Relaxed structures: TaS2

In TaS2, one Ta atom in 9 was replaced by Ti or Hf. All runs used one cell of 27 atoms, in which the atoms and the lattice relaxed.

Ti substituting for Ta in TaS2 (P-3m1), 1 in 9, relaxed in r2SCAN+D3(BJ):
{"group": "R-3m", "cell": {"a": 10.101, "c": 17.716}, "sites": [["S", "18h", 0.11, 0.22, 0.9154], ["S", "18h", 0.1104, 0.5552, 0.915], ["S", "18h", 0.1111, 0.2221, 0.5812], ["Ta", "6c", 0, 0, 0.333], ["Ta", "18f", 0, 0.3309, 0], ["Ti", "3a", 0, 0, 0]]}

Ti substituting for Ta in TaS2 (P-3m1), 1 in 9, relaxed in rVV10:
{"group": "R-3m", "cell": {"a": 10.233, "c": 17.807}, "sites": [["S", "18h", 0.1099, 0.2199, 0.9147], ["S", "18h", 0.1104, 0.5552, 0.9141], ["S", "18h", 0.111, 0.222, 0.5804], ["Ta", "6c", 0, 0, 0.3329], ["Ta", "18f", 0, 0.331, 0], ["Ti", "3a", 0, 0, 0]]}

Ti substituting for Ta in TaS2 (P-3m1), 1 in 9, relaxed in HSE06+D3(BJ):
{"group": "R-3m", "cell": {"a": 9.923, "c": 17.009}, "sites": [["S", "18h", 0.1095, 0.2191, 0.9117], ["S", "18h", 0.1105, 0.5553, 0.9102], ["S", "18h", 0.111, 0.2221, 0.5768], ["Ta", "6c", 0, 0, 0.3331], ["Ta", "18f", 0, 0.3324, 0], ["Ti", "3a", 0, 0, 0]]}

Hf substituting for Ta in TaS2 (P-3m1), 1 in 9, relaxed in r2SCAN+D3(BJ):
{"group": "R-3m", "cell": {"a": 10.167, "c": 17.743}, "sites": [["Hf", "3a", 0, 0, 0], ["S", "18h", 0.104, 0.552, 0.5826], ["S", "18h", 0.1106, 0.2212, 0.2464], ["S", "18h", 0.1107, 0.2215, 0.5821], ["Ta", "6c", 0, 0, 0.333], ["Ta", "18f", 0, 0.3396, 0]]}

Hf substituting for Ta in TaS2 (P-3m1), 1 in 9, relaxed in rVV10:
{"group": "R-3m", "cell": {"a": 10.298, "c": 17.824}, "sites": [["Hf", "3a", 0, 0, 0], ["S", "18h", 0.1041, 0.552, 0.582], ["S", "18h", 0.1106, 0.2211, 0.2454], ["S", "18h", 0.1107, 0.2215, 0.5812], ["Ta", "6c", 0, 0, 0.333], ["Ta", "18f", 0, 0.34, 0]]}

Hf substituting for Ta in TaS2 (P-3m1), 1 in 9, relaxed in HSE06+D3(BJ):
{"group": "R-3m", "cell": {"a": 10.006, "c": 17.057}, "sites": [["Hf", "3a", 0, 0, 0], ["S", "18h", 0.1029, 0.5515, 0.5793], ["S", "18h", 0.1104, 0.2207, 0.2412], ["S", "18h", 0.1107, 0.2214, 0.5783], ["Ta", "6c", 0, 0, 0.3324], ["Ta", "18f", 0, 0.3418, 0]]}
